Trigonal Cd7Se3Te4 from first principles

This crystal was modelled from Zn7S3Te4 (R3m; itself made from ZnTe by substitution) by replacing Zn by Cd, then replacing S by Se.

How was it computed?
VASP relaxed the cell in r2SCAN, with PBE PAW potentials (Se, Cd, Te), a 520 eV cutoff, Gaussian smearing of 0.1 eV. That geometry also served for the hybrid HSE06 (VASP). A copy was also relaxed with PBEsol (VASP).

Computing times, on virtual CPUs of a shared Intel Xeon server
Method | k-points | One run
r2SCAN (VASP) | 6×6×6 | 4.1 min on 12 CPUs
PBEsol (VASP) | 6×6×6 | 3.3 min on 6 CPUs
revTPSS (VASP) | 6×6×6 | 18 min on 6 CPUs
mBEEF (VASP) | 6×6×6 | 5.4 min on 8 CPUs
HSE06 (VASP) | 4×4×4 | 45 min on 16 CPUs
One run is the wall time to compute the 14-atom cell from scratch, at fixed geometry with those k-points, plus any analysis of its bands, orbitals and charges, which differs between methods.

Spin-orbit coupling is left out of the properties listed below, though the crystal holds Te.

Where are the atoms?
The crystal is trigonal (R3m). Its primitive cell in POSCAR format:
Cd7Se3Te4
1.0
2.258 3.9109 0
-2.258 3.9109 0
0 -2.6073 25.7828
Se Cd Te
3 7 4
Direct
0.5336 0.5336 0.6007
0.8226 0.8226 0.4677
0.3948 0.3948 0.1843
0.6437 0.6437 0.9312
0.927 0.927 0.7811
0.2102 0.2102 0.6306
0.4991 0.4991 0.4973
0.7882 0.7882 0.3646
0.0714 0.0714 0.2143
0.3604 0.3604 0.0812
0.9636 0.9636 0.8908
0.2469 0.2469 0.7407
0.1082 0.1082 0.3245
0.6803 0.6803 0.0409

What does the calculation predict?
Property | Method and value
Band gap (eV) | r2SCAN gives 0.60, HSE06 gives 1.00, PBEsol gives 0.13
Formation energy (eV/atom) | r2SCAN gives −0.626, PBEsol gives −0.439
Volume per atom (Å³) | r2SCAN gives 32.53, PBEsol gives 31.66
Harmonic-mean electron mass (m_e) | r2SCAN gives 0.088
Harmonic-mean hole mass (m_e) | r2SCAN gives 0.26

In r2SCAN the gap is direct; the valence edge is mainly Te p.

What is known of its stability?
At 0 K, the machine-learned potential MACE-MPA-0 finds no imaginary vibration in a supercell of 56 atoms.